Relaxed structures: FeCo3

In FeCo3, every Co atom was replaced by Mn, Ni or Pd. Each began in the structure of FeCo3, and the atoms and the lattice relaxed within its symmetry.

FeMn3 (Pmmm), relaxed in PBEsol (VASP) (doubtful):
{"group": "Pmmm", "cell": {"a": 2.434, "b": 3.442, "c": 4.879}, "sites": [["Fe", "1a", 0, 0, 0], ["Mn", "1c", 0, 0, 0.5], ["Mn", "2t", 0.5, 0.5, 0.2472]]}

FeNi3 (Pmmm), spin-polarized, relaxed in PBEsol (VASP):
{"group": "Pmmm", "cell": {"a": 2.453, "b": 3.496, "c": 4.934}, "sites": [["Fe", "1a", 0, 0, 0], ["Ni", "1c", 0, 0, 0.5], ["Ni", "2t", 0.5, 0.5, 0.2526]]}

FePd3 (Pmmm), spin-polarized, relaxed in PBEsol (VASP):
{"group": "Pmmm", "cell": {"a": 2.711, "b": 3.758, "c": 5.478}, "sites": [["Fe", "1a", 0, 0, 0], ["Pd", "1c", 0, 0, 0.5], ["Pd", "2t", 0.5, 0.5, 0.2411]]}

FePd3 (Pmmm), held on the lattice of FeCo3, spin-polarized, relaxed in PBEsol (VASP):
{"group": "Pmmm", "cell": {"a": 2.468, "b": 3.475, "c": 4.936}, "sites": [["Fe", "1a", 0, 0, 0], ["Pd", "1c", 0, 0, 0.5], ["Pd", "2t", 0.5, 0.5, 0.2415]]}
